TiNbGa2 (P4/mmm)

This crystal was derived from TiNbZn2 (P4/mmm) by replacing Zn by Ga.

How was it computed?
Our DFT code relaxed the cell in r2SCAN, with our DFT code's soft PAW datasets, plane waves to 500 eV, Gaussian smearing of 0.1 eV. A copy was also relaxed with PBEsol (our DFT code).

Computing times, on virtual CPUs of a shared AMD EPYC server
Method | k-points | One run
r2SCAN (our DFT code) | 10×10×10 | 41 s on 1 CPU
PBEsol (our DFT code) | 10×10×10 | 23 s on 1 CPU
r2SCAN-L (VASP) | 10×10×10 | not given
r2SCAN+D3(BJ) (our DFT code) | 10×10×10 | 22 s on 1 CPU
HSE06 (our DFT code) | 8×8×8 | 38 s on 4 CPUs
RPA@r2SCAN (VASP) | n/a | not given
One run is the wall time to compute the 4-atom cell from scratch, at fixed geometry with those k-points, plus any analysis of its bands, orbitals and charges, which differs between methods. The RPA's time for a cell covers about twenty starts of its program, on the primitive cell and several k-meshes, which count as one run.

The plasma energy is the unscreened one, from the bands' slopes on the Fermi surface, which was sampled on a fine grid of its own, and not on the k-mesh. It is not the plasmon's energy, which is shifted by transitions between bands. Among metals that have been measured, Drude fits to optical data mostly come within 10% of such values for simple and noble metals. They are up to about 40% lower for transition metals and their compounds, and lower still for strongly correlated ones. The mean over directions is a root mean square. The resistivity is only the part that phonons cause in a perfect, ordered crystal, by the Boltzmann equation with harmonic phonons and no thermal expansion. In tests, half of 74 compounds measured 1.1 to 2 times r2SCAN's value, or 1.2 to 2.1 times PBEsol's, in part from their defects. A quarter measured more, carbides often several times as much, and a few about a third less than was computed. The mean over directions is the inverse of the mean conductivity, and is near a polycrystal's value.

Where are the atoms?
The crystal is tetragonal (P4/mmm). Its primitive cell in extended XYZ format, in Å:
4
Lattice="3.9663 0 0 0 3.9663 0 0 0 4.025" pbc="T T T"
Ti 0 0 0
Ga 0 1.983 2.013
Ga 1.983 0 2.013
Nb 1.983 1.983 0

What is known of its stability?
At 0 K, r2SCAN finds no imaginary vibration in a supercell of 108 atoms. The RPA's numerical error is about 5 meV per atom in a crystal with a clear gap and 15 in one without, or at times three times that, so it doesn't resolve smaller differences. In RPA@r2SCAN (VASP), at the r2SCAN geometry, this crystal's formation energy from the elements is −0.439 eV/atom.

What does the calculation predict?
Method | Formation energy (eV/atom) | Volume per atom (Å³) | Resistivity from phonons at 300 K (mean over directions), in μΩ cm | Drude plasma energy (mean over directions), in eV
r2SCAN | −0.449 | 15.83 | 17.3 | 5.12
PBEsol | −0.432 | 15.50 | 17.8 | 5.10

It has no band gap in r2SCAN, and the states at the Fermi level are mainly Ti d and Nb d. It has none in HSE06 either.